Relaxed structures: NbSn

Films of NbSn with (001) faces were cut to different thicknesses. Each has the bulk's composition, and bare surfaces. The in-plane lattice was held at the bulk's, and all atoms relaxed.

NbSn (Cmcm), relaxed in r2SCAN+D3(BJ):
{"group": "Cmcm", "cell": {"a": 3.611, "b": 10.151, "c": 13.265}, "sites": [["Nb", "4c", 0, 0.085, 0.75], ["Nb", "8f", 0, 0.4355, 0.6164], ["Sn", "4c", 0, 0.2, 0.25], ["Sn", "8f", 0, 0.1454, 0.544]]}

The (001) surface of NbSn (Cmcm), 4.4 Å film, relaxed in r2SCAN:
4
Lattice="5.4155 -0.019 0 -1.2085 3.4291 0 0 0 16.096" pbc="T T F"
Nb -0.155 1.873 6.979
Sn 2.555 2.828 7.062
Sn 1.652 0.582 9.034
Nb 4.362 1.537 9.117

The (001) surface of NbSn (Cmcm), 4.4 Å film, relaxed in PBEsol:
4
Lattice="5.3836 0.0002 0 -1.1894 3.375 0 0 0 16.096" pbc="T T F"
Nb -0.137 1.849 6.979
Sn 2.553 2.797 7.046
Sn 1.641 0.578 9.05
Nb 4.331 1.526 9.117

The (001) surface of NbSn (Cmcm), 4.4 Å film, relaxed in r2SCAN+D3(BJ):
4
Lattice="5.3849 -0.0172 0 -1.2005 3.4067 0 0 0 16.096" pbc="T T F"
Nb -0.146 1.863 6.97
Sn 2.545 2.812 7.046
Sn 1.639 0.578 9.05
Nb 4.331 1.526 9.126

The (001) surface of NbSn (Cmcm), 11.1 Å film, relaxed in r2SCAN+D3(BJ):
10
Lattice="5.3849 -0.0172 0 -1.2005 3.4067 0 0 0 22.7274" pbc="T T F"
Nb -0.151 1.862 6.884
Sn 2.587 2.827 7.094
Sn 1.504 0.53 8.702
Nb 4.222 1.488 9.386
Nb 0.99 0.349 11.364
Sn 2.458 2.781 11.364
Nb 4.222 1.488 13.341
Sn 1.504 0.53 14.026
Sn 2.587 2.827 15.633
Nb -0.151 1.862 15.843

The (001) surface of NbSn (Cmcm), 17.7 Å film, relaxed in r2SCAN:
16
Lattice="5.4155 -0.019 0 -1.2085 3.4291 0 0 0 29.3588" pbc="T T F"
Nb -0.38 1.794 6.836
Sn 2.365 2.761 7.023
Sn 1.3 0.458 8.669
Nb 4.025 1.418 9.267
Sn 2.303 2.739 11.22
Nb 0.84 0.296 11.431
Nb 4.193 1.478 13.036
Sn 1.374 0.484 14.13
Sn 2.833 2.926 15.229
Nb 0.014 1.932 16.323
Nb 3.367 3.114 17.928
Sn 1.904 0.671 18.138
Nb 0.182 1.992 20.091
Sn 2.907 2.952 20.689
Sn 1.843 0.649 22.336
Nb 4.587 1.616 22.523

The (001) surface of NbSn (Cmcm), 17.7 Å film, relaxed in PBEsol:
16
Lattice="5.3836 0.0002 0 -1.1894 3.375 0 0 0 29.3588" pbc="T T F"
Nb -0.328 1.782 6.879
Sn 2.393 2.74 7.04
Sn 1.339 0.472 8.719
Nb 4.044 1.425 9.303
Sn 2.288 2.703 11.236
Nb 0.818 0.288 11.444
Nb 4.167 1.468 13.049
Sn 1.371 0.483 14.123
Sn 2.823 2.892 15.235
Nb 0.028 1.907 16.31
Nb 3.376 3.087 17.915
Sn 1.906 0.672 18.123
Nb 0.15 1.95 20.056
Sn 2.855 2.903 20.639
Sn 1.802 0.635 22.319
Nb 4.522 1.594 22.48

The (001) surface of NbSn (Cmcm), 17.7 Å film, relaxed in r2SCAN+D3(BJ):
16
Lattice="5.3849 -0.0172 0 -1.2005 3.4067 0 0 0 29.3588" pbc="T T F"
Nb -0.359 1.788 6.853
Sn 2.364 2.748 7.045
Sn 1.307 0.46 8.696
Nb 4.013 1.414 9.295
Sn 2.289 2.722 11.236
Nb 0.835 0.294 11.442
Nb 4.166 1.468 13.047
Sn 1.371 0.483 14.13
Sn 2.813 2.906 15.229
Nb 0.018 1.921 16.311
Nb 3.35 3.095 17.917
Sn 1.895 0.668 18.123
Nb 0.172 1.975 20.064
Sn 2.878 2.929 20.663
Sn 1.821 0.642 22.314
Nb 4.544 1.601 22.506
